Orthorhombic Sc2TiZn3 from first principles

Sc2TiZn3 was modelled from Sc2TiPd3 (Cmmm) by replacing Pd by Zn.

r2SCAN: meta-GGA DFT (our DFT code), gave the structure
HSE06: hybrid DFT (our DFT code), relaxed for itself
PBEsol: plane-wave DFT (our DFT code), relaxed for itself
PBEsol+SOC: plane-wave DFT (VASP), at the r2SCAN geometry

Computing times, on virtual CPUs of a shared AMD EPYC server
Method | k-points | One run
r2SCAN (our DFT code) | 8×8×11 | 2.4 min on 1 CPU
PBEsol (our DFT code) | 8×8×11 | 94 s on 1 CPU
PBEsol+SOC (VASP) | 8×8×11 | not given
r2SCAN (our DFT code, second run) | 8×8×11 | 78 s on 1 CPU
HSE03 (our DFT code) | 7×7×9 | 62 s on 8 CPUs
HSE06 (our DFT code) | 7×7×9 | 62 s on 8 CPUs
PBEsol+DMFT (w2dynamics) | 10×8×8 | not given
One run is the wall time to compute the 6-atom cell from scratch, at fixed geometry with those k-points, plus any analysis of its bands, orbitals and charges, which differs between methods. DMFT's k-points and times are for primitive cells, which can have fewer atoms, and one run covers its bands and all the iterations of its loop.

r2SCAN tends to overstate a metal's moments. HSE06 tends to make a metal's bands too wide and its moments too large, so a GGA is often nearer to measurement. The density of states is a broadened average over interpolated bands, and can be 20% or more from the value at the Fermi level itself. The spins were started parallel, and another order may lie lower.

data_Sc2TiZn3
_symmetry_space_group_name_H-M 'Cmmm'
_symmetry_Int_Tables_number 65
_cell_length_a 4.601
_cell_length_b 13.812
_cell_length_c 3.289
_cell_angle_alpha 90
_cell_angle_beta 90
_cell_angle_gamma 90
loop_
_atom_site_label
_atom_site_fract_x
_atom_site_fract_y
_atom_site_fract_z
Sc1 0 0.3341 0
Ti1 0 0 0
Zn1 0 0.5 0.5
Zn2 0 0.1624 0.5

Property | r2SCAN | HSE06 | PBEsol | PBEsol+SOC
Formation energy (eV/atom) | −0.341 | −0.323 | −0.295 | n/a
Spin moment per atom (μB) | 0.19 | 0.19 | 0.03 | 0.13
Volume per atom (Å³) | 17.42 | 17.80 | 16.89 | n/a
Bulk modulus (GPa) | n/a | n/a | 95 | n/a
Density of states at E_F (states/eV per atom) | 0.58 | 0.44 | 1.00 | 0.95
Shear modulus (GPa) | n/a | n/a | 48 | n/a
Debye temperature from elasticity (K) | n/a | n/a | 381 | n/a

It has no band gap in r2SCAN, and the states at the Fermi level are mainly Sc d and Ti d. It has none in HSE03 or HSE06 either. Dynamical mean-field theory (PBEsol+DMFT in w2dynamics; U = 3.7 eV and J = 0.57 eV on Ti d) describes the paramagnet at 600 K. Such results depend on U and J. The paramagnet is a Fermi liquid. It has a mass enhancement of 1.3 and no large unscreened d moment.

At 0 K, PBEsol finds no imaginary vibration at the zone centre.